PrCrSb3 (Pbcm)

The starting structure is Materials Project mp-1209589.

VASP relaxed the atoms and the lattice in PBE, with PBE PAW potentials (Cr_pv, Sb, Pr_3), a 520 eV cutoff, Gaussian smearing of 0.1 eV and 2×4×5 k-points along the computed cell's own vectors. The spins are collinear and spin–orbit coupling is left out, so no moment has an orbital part. An atom's moment is the part within a sphere round it, so the atoms' moments needn't add up to the cell's. In a test, such moments on V to Ni lay typically 0.2 to 0.4 μB from measured ordered moments. In a test, a search of spin orders like the one below ended with antiparallel spins for three in four known antiferromagnets, and with parallel ones for seven in eight ferromagnets.

Computing times, on virtual CPUs of a shared Intel Xeon server
Method | k-points | Work | Runs | Total CPU time
PBE (VASP) | 2×4×5 | 1 cell of 20 atoms, relaxed | 5 | 4.3 h
A total includes any relaxation, mostly from another method's geometry, and further runs for band edges, spin states, other properties or references, whose cells and meshes can differ.

The 4f electrons of Pr are frozen in the core, as in Pr³⁺, so no computed moment includes theirs. By Hund's rules the free ion has 3.2 μB, from spin and orbit together, and a crystal's field can lower that. The PBE formation energy is against the pure elements, each relaxed by the same method, and has no fitted corrections. In a test on known compounds, such values lay typically 0.05 eV per atom from measured enthalpies, and over 0.18 in one case of ten. It doesn't show whether the crystal is stable against other compounds.

The crystal is orthorhombic, Pbcm (No. 57), with a = 13.212 Å, b = 6.249 Å, c = 6.156 Å. These and the sites are of the conventional cell, and the computed one has 20 atoms.

Element | Site | Position | Spin moment in PBE, without the 4f electrons of Pr (μB)
Cr | 4c | 0.0921, 1/4, 0 | 2.57
Sb | 4c | 0.4983, 1/4, 0 | 0.00
Sb | 4d | 0.0620, 0.6002, 1/4 | −0.12
Sb | 4d | 0.2181, 0.0007, 1/4 | −0.08
Pr | 4d | 0.6919, 0.0042, 1/4 | −0.02

Net spin moment of the 20-atom cell, without the 4f electrons of Pr: PBE gives 9.46 μB
Formation energy: PBE gives −0.464 eV/atom
Volume: PBE gives 25.42 Å³ per atom

In PBE the state given has parallel spins, and no gap or one of under 0.1 eV. Its spins started with sizes of 3 μB on Cr. The crystal was first relaxed from a start with parallel spins, and two other patterns of signs were then tried at that geometry. The first state is the one given. The nearest other had antiparallel spins that cancel, and lay 76 meV per atom of Cr above it. An order that wasn't tried may lie lower. The relaxation kept the symmetry of the atoms and their starting spins. Any distortions of under 0.02 Å were then averaged out.